Relaxed structures: Ge3Si3N8

In Ge3Si3N8, every Ge atom was replaced by Zr or Hf. Each began in the structure of Ge3Si3N8, and the atoms and the lattice relaxed within its symmetry.

Hf3Si3N8 (P-6), unstable to distortion according to a learned potential, relaxed in PBEsol (GPAW):
{"group": "P-6", "cell": {"a": 8.323, "c": 3.15}, "sites": [["Hf", "3j", 0.3912, 0.2304, 0], ["N", "1d", "1/3", "2/3", 0.5], ["N", "1e", "2/3", "1/3", 0], ["N", "3j", 0.0501, 0.3632, 0], ["N", "3k", 0.0092, 0.6976, 0.5], ["Si", "3k", 0.1766, 0.4272, 0.5]]}

Hf3Si3N8 (P-6), held on the lattice of Ge3Si3N8, relaxed in PBEsol (GPAW):
{"group": "P-6", "cell": {"a": 7.864, "c": 3.006}, "sites": [["Hf", "3j", 0.3921, 0.2657, 0], ["N", "1d", "1/3", "2/3", 0.5], ["N", "1e", "2/3", "1/3", 0], ["N", "3j", 0.0147, 0.3991, 0], ["N", "3k", 0.041, 0.7648, 0.5], ["Si", "3k", 0.1434, 0.4318, 0.5]]}
